Relaxed structures: Mg2CdHgS2Se2

Biaxial strain was applied to Mg2CdHgS2Se2 in the (010) plane. Positive strain is tensile. Indices refer to the conventional cell of the ordered crystal (Pmm2). The atoms and the rest of the lattice relaxed, so that the only stress is the imposed one.

Mg2CdHgS2Se2 (Pmm2), relaxed in r2SCAN (our DFT code):
{"group": "Pmm2", "cell": {"a": 4.192, "b": 8.416, "c": 5.861}, "sites": [["Cd", "1b", 0, 0.5, 0.0109], ["Hg", "1a", 0, 0, 0.0136], ["Mg", "2h", 0.5, 0.2508, 0.4864], ["S", "2g", 0, 0.2524, 0.2648], ["Se", "1c", 0.5, 0, 0.7347], ["Se", "1d", 0.5, 0.5, 0.7383]]}

Mg2CdHgS2Se2 (Pmm2), relaxed in LDA (VASP):
{"group": "Pmm2", "cell": {"a": 4.15, "b": 8.305, "c": 5.747}, "sites": [["Cd", "1b", 0, 0.5, 0.0111], ["Hg", "1a", 0, 0, 0.0143], ["Mg", "2h", 0.5, 0.2509, 0.4855], ["S", "2g", 0, 0.2526, 0.2634], ["Se", "1c", 0.5, 0, 0.7363], ["Se", "1d", 0.5, 0.5, 0.7403]]}

Mg2CdHgS2Se2 (Pmm2), relaxed in r2SCAN+D3(BJ) (our DFT code):
{"group": "Pmm2", "cell": {"a": 4.172, "b": 8.375, "c": 5.822}, "sites": [["Cd", "1b", 0, 0.5, 0.0109], ["Hg", "1a", 0, 0, 0.014], ["Mg", "2h", 0.5, 0.2508, 0.4863], ["S", "2g", 0, 0.2524, 0.2651], ["Se", "1c", 0.5, 0, 0.7344], ["Se", "1d", 0.5, 0.5, 0.7379]]}

Mg2CdHgS2Se2 (Pmm2), -1.5% biaxial strain in the (010) plane, relaxed in r2SCAN (our DFT code):
{"group": "Pmm2", "cell": {"a": 4.129, "b": 8.542, "c": 5.773}, "sites": [["Cd", "1b", 0, 0.5, 0.0143], ["Hg", "1a", 0, 0, 0.0187], ["Mg", "2h", 0.5, 0.2505, 0.4892], ["S", "2g", 0, 0.2524, 0.2618], ["Se", "1c", 0.5, 0, 0.731], ["Se", "1d", 0.5, 0.5, 0.7339]]}

Mg2CdHgS2Se2 (Pmm2), -1.5% biaxial strain in the (010) plane, relaxed in PBEsol (our DFT code):
{"group": "Pmm2", "cell": {"a": 4.12, "b": 8.501, "c": 5.723}, "sites": [["Cd", "1b", 0, 0.5, 0.0146], ["Hg", "1a", 0, 0, 0.0191], ["Mg", "2h", 0.5, 0.2504, 0.4886], ["S", "2g", 0, 0.2523, 0.2595], ["Se", "1c", 0.5, 0, 0.7338], ["Se", "1d", 0.5, 0.5, 0.7363]]}

Mg2CdHgS2Se2 (Pmm2), -1.5% biaxial strain in the (010) plane, relaxed in LDA (VASP):
{"group": "Pmm2", "cell": {"a": 4.088, "b": 8.435, "c": 5.661}, "sites": [["Cd", "1b", 0, 0.5, 0.0146], ["Hg", "1a", 0, 0, 0.0196], ["Mg", "2h", 0.5, 0.2506, 0.4886], ["S", "2g", 0, 0.2526, 0.2603], ["Se", "1c", 0.5, 0, 0.7323], ["Se", "1d", 0.5, 0.5, 0.7356]]}

Mg2CdHgS2Se2 (Pmm2), +1.5% biaxial strain in the (010) plane, relaxed in r2SCAN (our DFT code):
{"group": "Pmm2", "cell": {"a": 4.255, "b": 8.299, "c": 5.948}, "sites": [["Cd", "1b", 0, 0.5, 0.0078], ["Hg", "1a", 0, 0, 0.0092], ["Mg", "2h", 0.5, 0.2511, 0.4841], ["S", "2g", 0, 0.2524, 0.2674], ["Se", "1c", 0.5, 0, 0.738], ["Se", "1d", 0.5, 0.5, 0.742]]}

Mg2CdHgS2Se2 (Pmm2), +1.5% biaxial strain in the (010) plane, relaxed in PBEsol (our DFT code):
{"group": "Pmm2", "cell": {"a": 4.245, "b": 8.253, "c": 5.897}, "sites": [["Cd", "1b", 0, 0.5, 0.008], ["Hg", "1a", 0, 0, 0.0097], ["Mg", "2h", 0.5, 0.251, 0.4832], ["S", "2g", 0, 0.2522, 0.2651], ["Se", "1c", 0.5, 0, 0.7411], ["Se", "1d", 0.5, 0.5, 0.7446]]}

Mg2CdHgS2Se2 (Pmm2), +1.5% biaxial strain in the (010) plane, relaxed in LDA (VASP):
{"group": "Pmm2", "cell": {"a": 4.212, "b": 8.182, "c": 5.833}, "sites": [["Cd", "1b", 0, 0.5, 0.0078], ["Hg", "1a", 0, 0, 0.0096], ["Mg", "2h", 0.5, 0.2512, 0.483], ["S", "2g", 0, 0.2525, 0.2661], ["Se", "1c", 0.5, 0, 0.7399], ["Se", "1d", 0.5, 0.5, 0.7445]]}

Mg2CdHgS2Se2 (Pmm2), +3% biaxial strain in the (010) plane, relaxed in r2SCAN (our DFT code):
{"group": "Pmm2", "cell": {"a": 4.317, "b": 8.194, "c": 6.036}, "sites": [["Cd", "1b", 0, 0.5, 0.0051], ["Hg", "1a", 0, 0, 0.0054], ["Mg", "2h", 0.5, 0.2513, 0.4823], ["S", "2g", 0, 0.2524, 0.2693], ["Se", "1c", 0.5, 0, 0.7409], ["Se", "1d", 0.5, 0.5, 0.7452]]}

Mg2CdHgS2Se2 (Pmm2), +3% biaxial strain in the (010) plane, relaxed in PBEsol (our DFT code):
{"group": "Pmm2", "cell": {"a": 4.308, "b": 8.144, "c": 5.984}, "sites": [["Cd", "1b", 0, 0.5, 0.0052], ["Hg", "1a", 0, 0, 0.0059], ["Mg", "2h", 0.5, 0.2512, 0.4813], ["S", "2g", 0, 0.2522, 0.2672], ["Se", "1c", 0.5, 0, 0.7442], ["Se", "1d", 0.5, 0.5, 0.7479]]}

Mg2CdHgS2Se2 (Pmm2), +3% biaxial strain in the (010) plane, relaxed in LDA (VASP):
{"group": "Pmm2", "cell": {"a": 4.275, "b": 8.069, "c": 5.919}, "sites": [["Cd", "1b", 0, 0.5, 0.0049], ["Hg", "1a", 0, 0, 0.0056], ["Mg", "2h", 0.5, 0.2514, 0.4809], ["S", "2g", 0, 0.2525, 0.2682], ["Se", "1c", 0.5, 0, 0.7432], ["Se", "1d", 0.5, 0.5, 0.748]]}

Mg2CdHgS2Se2 (Pmm2), +3% biaxial strain in the (010) plane, relaxed in r2SCAN+D3(BJ) (our DFT code):
{"group": "Pmm2", "cell": {"a": 4.297, "b": 8.144, "c": 5.997}, "sites": [["Cd", "1b", 0, 0.5, 0.0049], ["Hg", "1a", 0, 0, 0.0052], ["Mg", "2h", 0.5, 0.2513, 0.4819], ["S", "2g", 0, 0.2524, 0.27], ["Se", "1c", 0.5, 0, 0.7409], ["Se", "1d", 0.5, 0.5, 0.7452]]}

Mg2CdHgS2Se2 (Pmm2), +3% biaxial strain in the (010) plane, other dimensions held, relaxed in r2SCAN (our DFT code):
{"group": "Pmm2", "cell": {"a": 4.317, "b": 8.417, "c": 6.036}, "sites": [["Cd", "1b", 0, 0.5, 0.0078], ["Hg", "1a", 0, 0, 0.0087], ["Mg", "2h", 0.5, 0.2512, 0.4846], ["S", "2g", 0, 0.2524, 0.2665], ["Se", "1c", 0.5, 0, 0.7387], ["Se", "1d", 0.5, 0.5, 0.7427]]}

Mg2CdHgS2Se2 (Pmm2), +3% biaxial strain in the (010) plane, other dimensions held, relaxed in PBEsol (our DFT code):
{"group": "Pmm2", "cell": {"a": 4.308, "b": 8.372, "c": 5.984}, "sites": [["Cd", "1b", 0, 0.5, 0.008], ["Hg", "1a", 0, 0, 0.0092], ["Mg", "2h", 0.5, 0.251, 0.4837], ["S", "2g", 0, 0.2522, 0.2639], ["Se", "1c", 0.5, 0, 0.742], ["Se", "1d", 0.5, 0.5, 0.7454]]}

Mg2CdHgS2Se2 (Pmm2), +3% biaxial strain in the (010) plane, other dimensions held, relaxed in LDA (VASP):
{"group": "Pmm2", "cell": {"a": 4.275, "b": 8.304, "c": 5.919}, "sites": [["Cd", "1b", 0, 0.5, 0.0079], ["Hg", "1a", 0, 0, 0.0093], ["Mg", "2h", 0.5, 0.2511, 0.4836], ["S", "2g", 0, 0.2525, 0.2647], ["Se", "1c", 0.5, 0, 0.741], ["Se", "1d", 0.5, 0.5, 0.7452]]}
